Relaxed structures: Hf4Co7Ge6

Shear strain was applied to Hf4Co7Ge6 between [110] and [001]. The strain is the decrease of the right angle between them, in hundredths of a radian. Indices refer to the conventional cell of the ordered crystal (Im-3m). Only the atoms relaxed in the strained cells.

Hf4Co7Ge6 (Im-3m), relaxed in TPSS (VASP):
{"group": "Im-3m", "cell": {"a": 7.764}, "sites": [["Co", "2a", 0, 0, 0], ["Co", "12d", 0, 0.25, 0.5], ["Ge", "12e", 0, 0, 0.3171], ["Hf", "8c", 0.25, 0.25, 0.25]]}

Hf4Co7Ge6 (Im-3m), +1.5% shear strain between [110] and [001], relaxed in PBEsol (Quantum ESPRESSO):
{"group": "C2/m", "cell": {"a": 7.737, "b": 10.941, "c": 6.653, "beta": 124.69}, "sites": [["Co", "2a", 0, 0, 0], ["Co", "4h", 0, 0.2502, 0.5], ["Co", "8j", 0.1248, 0.375, 0.25], ["Ge", "4i", 0.1825, 0.5, 0.0001], ["Ge", "8j", 0.1588, 0.1588, 0.3177], ["Hf", "2c", 0, 0, 0.5], ["Hf", "2d", 0, 0.5, 0.5], ["Hf", "4e", 0.25, 0.25, 0]]}

Hf4Co7Ge6 (Im-3m), +3% shear strain between [110] and [001], relaxed in PBEsol (Quantum ESPRESSO):
{"group": "C2/m", "cell": {"a": 7.737, "b": 10.941, "c": 6.605, "beta": 124.11}, "sites": [["Co", "2a", 0, 0, 0], ["Co", "4h", 0, 0.2505, 0.5], ["Co", "8j", 0.1245, 0.375, 0.25], ["Ge", "4i", 0.1825, 0.5, 0], ["Ge", "8j", 0.1588, 0.1587, 0.3177], ["Hf", "2c", 0, 0, 0.5], ["Hf", "2d", 0, 0.5, 0.5], ["Hf", "4e", 0.25, 0.25, 0]]}

Hf4Co7Ge6 (Im-3m), +4.5% shear strain between [110] and [001], relaxed in PBEsol (Quantum ESPRESSO):
{"group": "C2/m", "cell": {"a": 7.739, "b": 10.941, "c": 6.558, "beta": 123.54}, "sites": [["Co", "2a", 0, 0, 0], ["Co", "4h", 0, 0.2508, 0.5], ["Co", "8j", 0.1242, 0.375, 0.2499], ["Ge", "4i", 0.1827, 0.5, 0.0001], ["Ge", "8j", 0.1589, 0.1587, 0.3178], ["Hf", "2c", 0, 0, 0.5], ["Hf", "2d", 0, 0.5, 0.5], ["Hf", "4e", 0.25, 0.25, 0]]}

Hf4Co7Ge6 (Im-3m), +4.5% shear strain between [110] and [001], relaxed in TPSS (VASP):
{"group": "C2/m", "cell": {"a": 7.766, "b": 10.981, "c": 6.582, "beta": 123.54}, "sites": [["Co", "2a", 0, 0, 0], ["Co", "4h", 0, 0.2508, 0.5], ["Co", "8j", 0.1242, 0.375, 0.2499], ["Ge", "4i", 0.1832, 0.5, 0], ["Ge", "8j", 0.1586, 0.1584, 0.3173], ["Hf", "2c", 0, 0, 0.5], ["Hf", "2d", 0, 0.5, 0.5], ["Hf", "4e", 0.25, 0.25, 0]]}
